Mg8Cu2AlZn (P422)

Mg8Cu2AlZn was built from Mg4CuZn (I422) by replacing 50% of the Zn by Al in an ordered pattern.

Structure relaxed by r2SCAN in our DFT code. Relaxed separately: the hybrid HSE06 (our DFT code), PBEsol (our DFT code) and the machine-learned potential PET-OMat-S.

Computing times, on virtual CPUs of a shared Intel Xeon server
Method | k-points | One run
r2SCAN (our DFT code) | 6×5×5 | 2.9 min on 1 CPU
r2SCAN (VASP) | 6×5×5 | not given
PBEsol (our DFT code) | 6×5×5 | 80 s on 1 CPU
LAK (VASP) | 6×5×5 | not given
HSE06 (our DFT code) | 6×5×5 | 2.2 min on 6 CPUs
HISS (our DFT code) | 6×5×5 | 2.2 min on 6 CPUs
PET-OMat-S | n/a | under 1 s on 1 CPU
One run is the wall time to compute the 12-atom cell from scratch, at fixed geometry with those k-points, plus any analysis of its bands, orbitals and charges, which differs between methods.

HSE06 tends to make a metal's bands too wide and its moments too large, so a GGA is often nearer to measurement. The density of states is a broadened average over interpolated bands, and can be 20% or more from the value at the Fermi level itself.

The crystal is tetragonal (P422). Its primitive cell in POSCAR format:
Mg8Cu2AlZn
1.0
0 0 -5.1435
0 6.6394 0
6.6394 0 0
Mg Cu Al Zn
8 2 1 1
Direct
0.752 0.8339 0.3418
0.248 0.3418 0.8339
0.752 0.3418 0.1661
0.248 0.8339 0.6582
0.752 0.1661 0.6582
0.248 0.6582 0.1661
0.752 0.6582 0.8339
0.248 0.1661 0.3418
0 0 0
0.5 0.5 0.5
0.5 0 0
0 0.5 0.5

At 0 K, r2SCAN finds no imaginary vibration at the zone centre.

Formation energy (eV/atom): r2SCAN gives −0.063, HSE06 gives −0.067, PBEsol gives −0.062, PET-OMat-S gives −0.078
Volume per atom (Å³): r2SCAN gives 18.89, HSE06 gives 19.38, PBEsol gives 18.79, PET-OMat-S gives 19.23
Bulk modulus (GPa): HSE06 gives 51, PBEsol gives 54, PET-OMat-S gives 50
Density of states within 0.4 eV of E_F (states/eV per atom): r2SCAN gives 0.34, HSE06 gives 0.32, PBEsol gives 0.37

It has no band gap in r2SCAN. It has none in HSE06 or HISS either.